Hexagonal Y4V16B3C from first principles

The starting structure is that of Y4Co16B3C (P-6m2), with Co replaced by V.

Method
VASP relaxed the atoms and the lattice in PBE, with PBE PAW potentials (B, C, V_pv, Y_sv), a 520 eV cutoff, Gaussian smearing of 0.1 eV and 6×6×2 k-points along the computed cell's own vectors. The spins are collinear and spin–orbit coupling is left out, so no moment has an orbital part. An atom's moment is the part within a sphere round it, so the atoms' moments needn't add up to the cell's.

Computing times, on virtual CPUs of a shared Intel Xeon server
Method | k-points | Work | Runs | Total CPU time
PBE (VASP) | 6×6×2 | 1 cell of 24 atoms, relaxed | 2 | 2.2 h
A total includes any relaxation, mostly from another method's geometry, and further runs for band edges, spin states, other properties or references, whose cells and meshes can differ.

The PBE formation energy is against the pure elements, each relaxed by the same method, and has no fitted corrections. In a test on known compounds, such values lay typically 0.05 eV per atom from measured enthalpies, and over 0.18 in one case of ten. It doesn't show whether the crystal is stable against other compounds.

Structure
The crystal is hexagonal, P-6m2 (No. 187), with a = 5.442 Å, c = 14.018 Å. These and the sites are of the conventional cell, and the computed one has 24 atoms.

Element | Site | Position | Spin moment in PBE (μB)
B | 1e | 2/3, 1/3, 0 | 0.00
B | 1b | 0, 0, 1/2 | 0.00
B | 1a | 0, 0, 0 | 0.00
C | 1f | 2/3, 1/3, 1/2 | 0.00
V | 6n | 0.3390, 0.1695, 0.3924 | 0.00
V | 6n | 0.3334, 0.1667, 0.1121 | 0.00
V | 2i | 2/3, 1/3, 0.2515 | 0.00
V | 2g | 0, 0, 0.2521 | 0.00
Y | 2h | 1/3, 2/3, 0.2520 | 0.00
Y | 1d | 1/3, 2/3, 1/2 | 0.00
Y | 1c | 1/3, 2/3, 0 | 0.00

Results
Net spin moment of the 24-atom cell: PBE gives 0.01 μB
Formation energy: PBE gives −0.008 eV/atom
Volume: PBE gives 14.98 Å³ per atom

In PBE the state given has no atom with a moment of 0.1 μB or more, and no gap or one of under 0.1 eV. Its spins started with sizes of 2.5 μB on V. The crystal was relaxed from a start with parallel spins. No antiparallel start was tried, and one might keep its moments. The relaxation kept the symmetry of the atoms and their starting spins. Any distortions of under 0.02 Å were then averaged out.